Relaxed structures: BiAlO3

In BiAlO3, every Bi atom was replaced by Y, In or Sb. Each began in the structure of BiAlO3, and the atoms and the lattice relaxed within its symmetry.

BiAlO3 (R3c), relaxed in r2SCAN (VASP):
{"group": "R3c", "cell": {"a": 5.369, "c": 13.325}, "sites": [["Al", "6a", 0, 0, 0.2786], ["Bi", "6a", 0, 0, 0.0041], ["O", "18b", 0.0107, 0.4663, 0.0403]]}

BiAlO3 (R3c), relaxed in AM05 (SIESTA):
{"group": "R3c", "cell": {"a": 5.372, "c": 13.163}, "sites": [["Al", "6a", 0, 0, 0.2796], ["Bi", "6a", 0, 0, 0.0139], ["O", "18b", 0.0079, 0.4582, 0.0367]]}

YAlO3 (R-3c), relaxed in AM05 (SIESTA):
{"group": "R-3c", "cell": {"a": 5.27, "c": 12.642}, "sites": [["Al", "6b", 0, 0, 0], ["O", "18e", 0, 0.4251, 0.75], ["Y", "6a", 0, 0, 0.25]]}

InAlO3 (R3c), relaxed in r2SCAN (VASP):
{"group": "R3c", "cell": {"a": 5.145, "c": 13.32}, "sites": [["Al", "6a", 0, 0, 0.22], ["In", "6a", 0, 0, 0.4989], ["O", "18b", 0.0677, 0.3435, 0.2925]]}

InAlO3 (R3c), relaxed in AM05 (SIESTA):
{"group": "R3c", "cell": {"a": 5.179, "c": 13.269}, "sites": [["Al", "6a", 0, 0, 0.2802], ["In", "6a", 0, 0, 0.0046], ["O", "18b", 0.0104, 0.4036, 0.0396]]}

SbAlO3 (R3m), relaxed in r2SCAN (VASP):
{"group": "R3m", "cell": {"a": 5.387, "c": 6.772}, "sites": [["Al", "3a", 0, 0, 0.5543], ["O", "9b", 0.1753, 0.3506, 0.4269], ["Sb", "3a", 0, 0, 0.9723]]}

SbAlO3 (R3m), relaxed in AM05 (SIESTA):
{"group": "R3m", "cell": {"a": 5.359, "c": 6.736}, "sites": [["Al", "3a", 0, 0, 0.5584], ["O", "9b", 0.1742, 0.3485, 0.4203], ["Sb", "3a", 0, 0, 0.9878]]}

InAlO3 (R3c), held on the lattice of BiAlO3, relaxed in r2SCAN (VASP):
{"group": "R3c", "cell": {"a": 5.369, "c": 13.325}, "sites": [["Al", "6a", 0, 0, 0.278], ["In", "6a", 0, 0, 0.4998], ["O", "18b", 0.0115, 0.3965, 0.0419]]}

InAlO3 (R3c), held on the lattice of BiAlO3, relaxed in PBEsol (VASP):
{"group": "R3c", "cell": {"a": 5.362, "c": 13.248}, "sites": [["Al", "6a", 0, 0, 0.2783], ["In", "6a", 0, 0, 0.0007], ["O", "18b", 0.0123, 0.3967, 0.0415]]}

InAlO3 (R3c), held on the lattice of BiAlO3, relaxed in HSE06 (VASP):
{"group": "R3c", "cell": {"a": 5.366, "c": 13.362}, "sites": [["Al", "6a", 0, 0, 0.2776], ["In", "6a", 0, 0, 0.4983], ["O", "18b", 0.0117, 0.3944, 0.0426]]}

InAlO3 (R3c), held on the lattice of BiAlO3, relaxed in AM05 (SIESTA):
{"group": "R3c", "cell": {"a": 5.372, "c": 13.163}, "sites": [["Al", "6a", 0, 0, 0.279], ["In", "6a", 0, 0, 0.0044], ["O", "18b", 0.0121, 0.4, 0.0401]]}
